Computed properties of TiTaAl2 (Pmmm)

The starting structure is that of TiAl (P4/mmm), with half of the Ti replaced by Ta in one ordered arrangement.

How was it computed?
We optimised the atoms and lattice with plane-wave PBEsol in VASP, keeping the symmetry. For comparison we relaxed it with the machine-learned potential SevenNet-0, r2SCAN+rVV10 (VASP) and PBE (Quantum ESPRESSO).

Computing times, on virtual CPUs of a shared server
Method | k-points | One run
PBEsol (VASP) | 12×9×6 | not given
PBE (Quantum ESPRESSO) | 12×9×6 | 1.9 min on 4 CPUs
r2SCAN+rVV10 (VASP) | 12×9×6 | not given
SevenNet-0 | n/a | under 1 s on 1 CPU
One run is the wall time to compute the 4-atom cell from scratch, at fixed geometry with those k-points, plus any analysis of its bands, orbitals and charges, which differs between methods.

The density of states is a broadened average over interpolated bands, and can be 20% or more from the value at the Fermi level itself.

Where are the atoms?
data_TiTaAl2
_symmetry_space_group_name_H-M 'Pmmm'
_symmetry_Int_Tables_number 47
_cell_length_a 2.813
_cell_length_b 4.071
_cell_length_c 5.601
_cell_angle_alpha 90
_cell_angle_beta 90
_cell_angle_gamma 90
loop_
_atom_site_label
_atom_site_fract_x
_atom_site_fract_y
_atom_site_fract_z
Al1 0 0 0.2517
Ti1 0.5 0.5 0.5
Ta1 0.5 0.5 0

What does the calculation predict?
Property | PBEsol | SevenNet-0 | r2SCAN+rVV10 | PBE
Formation energy (eV/atom) | −0.326 | −0.372 | −0.374 | n/a
Volume per atom (Å³) | 16.04 | 16.46 | 16.19 | 16.47
Bulk modulus (GPa) | 143 | 143 | n/a | n/a
Density of states at E_F (states/eV per atom) | 0.65 | n/a | 0.55 | 0.65
Shear modulus (GPa) | 71 | 25 | n/a | n/a
Debye temperature from elasticity (K) | 409 | 251 | n/a | n/a
Highest phonon at Γ (cm⁻¹) | 322 | 299 | n/a | n/a

It has no band gap in PBEsol, and the states at the Fermi level are mainly Ti d and Ta d. The force field EAM has no result, as it relaxes the crystal to another structure.

What is known of its stability?
At 0 K, PBEsol finds no imaginary vibration at the zone centre.